Relaxed structures: TaIr2Co

In TaIr2Co, a fraction x of the Ta atoms was replaced by Mo. Every composition used one cell of 16 atoms with 4 of these sites, and the atoms and the lattice relaxed.

Ta3MoIr8Co4 (Cm), relaxed in PBEsol:
{"group": "Cm", "cell": {"a": 10.809, "b": 8.667, "c": 5.379, "beta": 119.84}, "sites": [["Co", "2a", 0.0447, 0.5, 0.1667], ["Co", "2a", 0.0493, 0, 0.1676], ["Co", "4b", 0.2045, 0.2471, 0.3221], ["Ir", "2a", 0.0424, 0.5, 0.6515], ["Ir", "2a", 0.0444, 0, 0.6558], ["Ir", "2a", 0.2859, 0.5, 0.6437], ["Ir", "2a", 0.2863, 0, 0.6423], ["Ir", "4b", 0.2075, 0.2483, 0.8212], ["Ir", "4b", 0.4621, 0.2492, 0.3203], ["Mo", "2a", 0.2897, 0, 0.1628], ["Ta", "2a", 0.2893, 0.5, 0.1625], ["Ta", "4b", 0.46, 0.2504, 0.8316]]}

Ta3MoIr8Co4 (Cm), relaxed in HSE06:
{"group": "Cm", "cell": {"a": 10.81, "b": 8.665, "c": 5.369, "beta": 119.74}, "sites": [["Co", "2a", 0.0468, 0.5, 0.1711], ["Co", "2a", 0.0504, 0, 0.1704], ["Co", "4b", 0.2032, 0.2475, 0.3217], ["Ir", "2a", 0.0428, 0.5, 0.6511], ["Ir", "2a", 0.0448, 0, 0.656], ["Ir", "2a", 0.2859, 0, 0.64], ["Ir", "2a", 0.286, 0.5, 0.6435], ["Ir", "4b", 0.2074, 0.2478, 0.8211], ["Ir", "4b", 0.4616, 0.2488, 0.3196], ["Mo", "2a", 0.2901, 0, 0.1621], ["Ta", "2a", 0.2896, 0.5, 0.1624], ["Ta", "4b", 0.4597, 0.2503, 0.8308]]}

TaMoIr4Co2 (Pm), relaxed in r2SCAN:
{"group": "Pm", "cell": {"a": 5.388, "b": 4.328, "c": 5.416, "beta": 119.76}, "sites": [["Co", "1a", 0.3195, 0, 0.1606], ["Co", "1b", 0.1687, 0.5, 0.8472], ["Ir", "1a", 0.319, 0, 0.6708], ["Ir", "1a", 0.824, 0, 0.1654], ["Ir", "1b", 0.6412, 0.5, 0.321], ["Ir", "1b", 0.654, 0.5, 0.8383], ["Mo", "1b", 0.1634, 0.5, 0.3272], ["Ta", "1a", 0.8318, 0, 0.6696]]}

TaMoIr4Co2 (Pm), relaxed in PBEsol:
{"group": "Pm", "cell": {"a": 5.371, "b": 4.311, "c": 5.395, "beta": 119.84}, "sites": [["Co", "1a", 0.3199, 0, 0.1614], ["Co", "1b", 0.1675, 0.5, 0.8456], ["Ir", "1a", 0.3195, 0, 0.671], ["Ir", "1a", 0.8239, 0, 0.1658], ["Ir", "1b", 0.6417, 0.5, 0.3212], ["Ir", "1b", 0.6537, 0.5, 0.8377], ["Mo", "1b", 0.1632, 0.5, 0.3273], ["Ta", "1a", 0.8322, 0, 0.67]]}

TaMoIr4Co2 (Pm), relaxed in HSE06:
{"group": "Pm", "cell": {"a": 5.359, "b": 4.306, "c": 5.393, "beta": 119.68}, "sites": [["Co", "1a", 0.3184, 0, 0.1582], ["Co", "1b", 0.1721, 0.5, 0.8501], ["Ir", "1a", 0.3184, 0, 0.6692], ["Ir", "1a", 0.824, 0, 0.1655], ["Ir", "1b", 0.6401, 0.5, 0.3203], ["Ir", "1b", 0.654, 0.5, 0.8391], ["Mo", "1b", 0.1629, 0.5, 0.328], ["Ta", "1a", 0.8318, 0, 0.6697]]}

TaMo3Ir8Co4 (Cm), relaxed in PBEsol:
{"group": "Cm", "cell": {"a": 10.762, "b": 8.593, "c": 5.359, "beta": 119.86}, "sites": [["Co", "2a", 0.4533, 0, 0.3148], ["Co", "2a", 0.4577, 0.5, 0.3233], ["Co", "4b", 0.2964, 0.2473, 0.1629], ["Ir", "2a", 0.2106, 0.5, 0.3199], ["Ir", "2a", 0.2109, 0, 0.3187], ["Ir", "2a", 0.4566, 0, 0.8237], ["Ir", "2a", 0.4583, 0.5, 0.8223], ["Ir", "4b", 0.0372, 0.2488, 0.6443], ["Ir", "4b", 0.2934, 0.2484, 0.6559], ["Mo", "2a", 0.2103, 0, 0.8332], ["Mo", "4b", 0.0389, 0.25, 0.1633], ["Ta", "2a", 0.2107, 0.5, 0.8344]]}

TaMo3Ir8Co4 (Cm), relaxed in HSE06:
{"group": "Cm", "cell": {"a": 10.75, "b": 8.581, "c": 5.345, "beta": 119.73}, "sites": [["Co", "2a", 0.4519, 0, 0.3116], ["Co", "2a", 0.4562, 0.5, 0.3222], ["Co", "4b", 0.2988, 0.2483, 0.1671], ["Ir", "2a", 0.2094, 0.5, 0.3187], ["Ir", "2a", 0.2105, 0, 0.3174], ["Ir", "2a", 0.4561, 0, 0.8236], ["Ir", "2a", 0.4581, 0.5, 0.8216], ["Ir", "4b", 0.0371, 0.2482, 0.6437], ["Ir", "4b", 0.2939, 0.2481, 0.6561], ["Mo", "2a", 0.2102, 0, 0.8334], ["Mo", "4b", 0.0389, 0.25, 0.1634], ["Ta", "2a", 0.2104, 0.5, 0.8341]]}

MoIr2Co (Ama2), relaxed in r2SCAN:
{"group": "Ama2", "cell": {"a": 4.3, "b": 9.349, "c": 5.363}, "sites": [["Co", "4b", 0.25, 0.0795, 0.2383], ["Ir", "4b", 0.25, 0.0818, 0.7402], ["Ir", "4b", 0.25, 0.3363, 0.9827], ["Mo", "4b", 0.25, 0.3359, 0.4995]]}

MoIr2Co (Ama2), relaxed in PBEsol:
{"group": "Ama2", "cell": {"a": 4.283, "b": 9.307, "c": 5.345}, "sites": [["Co", "4b", 0.25, 0.08, 0.2385], ["Ir", "4b", 0.25, 0.082, 0.7401], ["Ir", "4b", 0.25, 0.3362, 0.983], ["Mo", "4b", 0.25, 0.3359, 0.4992]]}

MoIr2Co (Ama2), relaxed in HSE06:
{"group": "Ama2", "cell": {"a": 4.279, "b": 9.298, "c": 5.324}, "sites": [["Co", "4b", 0.25, 0.0788, 0.238], ["Ir", "4b", 0.25, 0.0814, 0.74], ["Ir", "4b", 0.25, 0.3358, 0.9828], ["Mo", "4b", 0.25, 0.3362, 0.5]]}
